Relaxed structures: Pb2TiHfO6

One point defect at a time was put into Pb2TiHfO6: O vacancy (site 4 of 5); O interstitial. The perfect cell has 30 atoms. Its lattice was held, and the atoms relaxed.

Pb2TiHfO6 (Pmm2), relaxed in LDA (VASP):
{"group": "Pmm2", "cell": {"a": 3.982, "b": 7.875, "c": 4.134}, "sites": [["Hf", "1c", 0.5, 0, 0.442], ["O", "1a", 0, 0, 0.512], ["O", "1b", 0, 0.5, 0.4999], ["O", "1c", 0.5, 0, 0.9669], ["O", "1d", 0.5, 0.5, 0.9944], ["O", "2h", 0.5, 0.2602, 0.5072], ["Pb", "2g", 0, 0.2586, 0.883], ["Ti", "1d", 0.5, 0.5, 0.424]]}

A neutral O vacancy (site 4 of 5) in Pb2TiHfO6 (Pmm2), 30-atom cell, relaxed in LDA (VASP):
29
Lattice="3.9817 0 4.1337 0 7.8745 0 -7.9635 0 4.1337" pbc="T T T"
Ti -2.164 3.937 1.717
Hf -1.984 0 1.806
O 1.856 2.067 1.992
O 1.856 5.808 1.992
O -3.983 0 2.147
O -0.02 0 2.112
O -1.983 2.064 2.069
O -1.983 5.81 2.069
Pb -0.026 2.223 3.549
Pb -0.026 5.652 3.549
Pb -3.94 1.951 3.697
Pb -3.94 5.923 3.697
O -6.059 0 4.017
O -2.092 0 3.977
O 2.098 0 3.986
O -6.042 3.937 4.144
O -2.103 3.937 4.119
O 2.083 3.937 4.089
Hf -1.978 0 5.926
Ti -5.772 3.937 5.934
Ti -1.998 3.937 5.902
Hf -5.971 0 6.052
O -3.975 0 6.154
O -3.951 3.937 6.205
O -0.045 3.937 6.172
O -2.002 2.044 6.254
O -2.002 5.831 6.254
Pb -3.78 1.975 7.95
Pb -3.78 5.899 7.95

A neutral O interstitial in Pb2TiHfO6 (Pmm2), 30-atom cell, relaxed in LDA (VASP):
31
Lattice="3.9817 0 4.1337 0 7.8745 0 -7.9635 0 4.1337" pbc="T T T"
Ti -1.95 3.862 1.73
Hf -1.978 7.835 1.843
O 0.031 0.04 1.855
O -2.211 2.011 1.927
O -0.133 3.929 2.02
O 1.745 5.77 2.01
O 1.823 2.03 2.081
O -2.068 5.81 2.102
O -4.046 7.697 2.166
Pb -3.959 5.68 3.373
Pb -4.085 1.865 3.627
Pb 0.101 5.77 3.684
Pb 0.109 1.759 3.759
O -1.79 0.093 3.954
O -6.035 0.258 3.99
O 1.806 7.829 3.96
Pb -7.763 1.889 4.14
O 1.933 4.008 4.057
O -2.242 4.062 4.093
Pb -7.66 5.557 4.053
O -5.878 3.896 4.227
O -3.95 6.72 5.118
Ti -2.067 3.836 5.853
Hf -2.184 7.783 5.903
O -1.751 2.035 6.024
Hf -5.754 7.753 5.954
Ti -5.791 3.827 6.084
O -0.054 4.04 6.146
O -3.936 3.857 6.334
O -3.976 0.676 6.407
O -1.941 5.79 6.49
